Relaxed structures: Cd5STe4

Films of Cd5STe4 with (11-20) faces were cut to different thicknesses. Each has the bulk's composition, and bare surfaces. Indices refer to the conventional cell of the ordered crystal (R3m). On the cubic axes of the simpler crystal in which S and Te aren't told apart, (11-20) is of the type {110}. The in-plane lattice was held at the bulk's, and all atoms relaxed.

Cd5STe4 (R3m), relaxed in PBEsol (Quantum ESPRESSO):
{"group": "R3m", "cell": {"a": 4.505, "c": 55.202}, "sites": [["Cd", "3a", 0, 0, 0.2024], ["Cd", "3a", 0, 0, 0.3974], ["Cd", "3a", 0, 0, 0.605], ["Cd", "3a", 0, 0, 0.7999], ["Cd", "3a", 0, 0, 0.9949], ["S", "3a", 0, 0, 0.9491], ["Te", "3a", 0, 0, 0.1516], ["Te", "3a", 0, 0, 0.3467], ["Te", "3a", 0, 0, 0.5539], ["Te", "3a", 0, 0, 0.7491]]}

The (11-20) surface of Cd5STe4 (R3m), 4.5 Å film, relaxed in PBEsol (Quantum ESPRESSO):
20
Lattice="18.5837 0.0016 0 -1.0926 7.7256 0 0 0 15.2504" pbc="T T F"
Te 12.231 0.384 6.186
Te 4.514 1.701 6.154
Te 7.809 4.91 6.154
Te 0.126 6.227 6.153
S 15.496 3.294 6.687
Cd 10.243 5.7 7.238
Cd 14.678 1.034 7.305
Cd 6.938 2.507 7.253
Cd 2.546 7.028 7.261
Cd 17.793 3.92 7.378
Cd 18.34 0.057 7.873
Cd 14.132 4.897 7.946
Cd 10.789 1.837 8.013
Cd 3.093 3.165 7.99
Cd 6.392 6.37 7.998
S 14.95 7.157 8.564
Te 8.355 1.047 9.096
Te 0.672 2.364 9.097
Te 11.684 4.247 9.065
Te 3.968 5.563 9.097

The (11-20) surface of Cd5STe4 (R3m), 6.8 Å film, relaxed in PBEsol (Quantum ESPRESSO):
30
Lattice="18.5837 0.0016 0 -1.0926 7.7256 0 0 0 17.5008" pbc="T T F"
Te 4.335 1.924 6.226
Te 7.653 5.083 6.23
Te -0.186 6.537 6.242
Te 12.215 0.473 6.253
S 15.362 3.355 6.661
Cd 6.938 2.51 6.934
Cd 10.258 5.667 6.926
Cd 2.427 7.106 6.939
Cd 17.718 3.99 6.998
Cd 14.783 0.988 7.136
Te 8.422 1.029 8.75
Cd 11.259 1.364 8.75
Te 0.642 2.461 8.75
Cd 3.469 2.816 8.75
Te 11.709 4.168 8.75
Cd 14.513 4.55 8.75
Te 3.923 5.622 8.75
Cd 6.761 5.971 8.75
S 14.882 7.163 8.75
Cd 17.446 7.431 8.75
Cd 14.783 0.988 10.365
Cd 17.718 3.99 10.503
Cd 6.938 2.51 10.567
Cd 10.258 5.667 10.575
Cd 2.427 7.106 10.561
S 15.362 3.355 10.84
Te 12.215 0.473 11.247
Te 4.335 1.924 11.274
Te 7.653 5.083 11.271
Te -0.186 6.537 11.259

The (11-20) surface of Cd5STe4 (R3m), 9.0 Å film, relaxed in PBEsol (Quantum ESPRESSO):
40
Lattice="18.5837 0.0016 0 -1.0926 7.7256 0 0 0 19.7512" pbc="T T F"
Te 4.315 1.91 6.133
Te 7.725 5.058 6.126
Te -0.163 6.486 6.142
Te 12.262 0.458 6.18
S 15.353 3.353 6.78
Cd 6.854 2.58 7.013
Cd 10.255 5.724 7.043
Cd 2.378 7.15 7.032
Cd 17.693 4.042 7.167
Cd 14.704 1.019 7.361
Cd 11.093 1.498 8.481
Cd 3.347 2.917 8.539
Cd 6.686 6.083 8.494
Cd 17.373 7.516 8.516
Cd 14.467 4.626 8.741
Te 8.316 1.108 8.838
Te 3.898 5.674 8.816
Te 0.57 2.496 8.91
Te 11.667 4.233 8.891
S 14.863 7.205 8.889
Te 0.024 6.358 10.841
Te 12.214 0.37 10.86
Te 4.444 1.811 10.935
S 15.409 3.342 10.863
Te 7.769 4.971 10.913
Cd 15.014 0.763 11.01
Cd 17.919 3.653 11.235
Cd 2.8 6.78 11.212
Cd 7.232 2.22 11.257
Cd 10.547 5.361 11.27
Cd 14.158 4.881 12.39
Cd 18.239 0.179 12.585
Cd 10.801 1.861 12.708
Cd 2.925 3.288 12.719
Cd 6.307 6.443 12.738
S 14.806 7.216 12.971
Te 8.272 1.195 13.625
Te 0.384 2.623 13.609
Te 11.716 4.321 13.571
Te 3.769 5.772 13.618
